Relaxed structures: AuN2Te

In AuN2Te, a fraction x of the Te atoms was replaced by Se. Every composition used one cell of 8 atoms with 2 of these sites, and the atoms and the lattice relaxed.

AuN2Te (P-1), relaxed in rev-vdW-DF2 (VASP):
{"group": "P-1", "cell": {"a": 3.967, "b": 6.464, "c": 8.378, "alpha": 81.51, "beta": 89.51, "gamma": 88.37}, "sites": [["Au", "1a", 0, 0, 0], ["Au", "1e", 0.5, 0.5, 0], ["N", "2i", 0.0796, 0.7886, 0.6156], ["N", "2i", 0.123, 0.3198, 0.4051], ["Te", "2i", 0.4942, 0.2008, 0.8255]]}

AuN2Te (P-1), relaxed in HSE06+D3(BJ) (VASP):
{"group": "P-1", "cell": {"a": 3.915, "b": 6.392, "c": 8.135, "alpha": 81.26, "beta": 89.65, "gamma": 88.4}, "sites": [["Au", "1a", 0, 0, 0], ["Au", "1e", 0.5, 0.5, 0], ["N", "2i", 0.0942, 0.3201, 0.3988], ["N", "2i", 0.1151, 0.7897, 0.6095], ["Te", "2i", 0.4934, 0.2006, 0.8229]]}

Au2N4TeSe (P1), relaxed in rev-vdW-DF2 (VASP):
8
Lattice="3.8203 -0.0347 -0.0966 -0.0231 6.3321 0.0466 0.2612 1.1352 8.2499" pbc="T T T"
Au 1.888 3.201 0.025
Au 3.786 6.214 0.042
Se 1.902 5.207 1.418
N 0.348 1.803 3.05
N 3.382 2.465 3.32
N 0.689 4.959 4.867
N 3.744 5.71 4.949
Te 2.133 2.185 6.855

Au2N4TeSe (P1), relaxed in HSE06+D3(BJ) (VASP):
8
Lattice="3.7657 -0.0352 -0.1125 -0.0236 6.2844 0.0599 0.2183 1.1447 8.0459" pbc="T T T"
Au 1.867 3.176 0.018
Au 3.737 6.168 0.034
Se 1.885 5.17 1.387
N 0.384 1.792 2.984
N 3.365 2.443 3.231
N 0.601 4.945 4.762
N 3.591 5.674 4.821
Te 2.064 2.187 6.664

AuN2Se (P-1), relaxed in rev-vdW-DF2 (VASP):
{"group": "P-1", "cell": {"a": 3.685, "b": 6.103, "c": 8.613, "alpha": 98.52, "beta": 94.35, "gamma": 92.21}, "sites": [["Au", "1a", 0, 0, 0], ["Au", "1e", 0.5, 0.5, 0], ["N", "2i", 0.0372, 0.7988, 0.3728], ["N", "2i", 0.215, 0.6735, 0.4158], ["Se", "2i", 0.4596, 0.7962, 0.8405]]}

AuN2Se (P-1), relaxed in HSE06+D3(BJ) (VASP):
{"group": "P-1", "cell": {"a": 3.634, "b": 6.124, "c": 8.281, "alpha": 98.43, "beta": 92.11, "gamma": 90.98}, "sites": [["Au", "1a", 0, 0, 0], ["Au", "1e", 0.5, 0.5, 0], ["N", "2i", 0.0041, 0.2081, 0.6254], ["N", "2i", 0.1905, 0.6765, 0.4198], ["Se", "2i", 0.4812, 0.7977, 0.84]]}
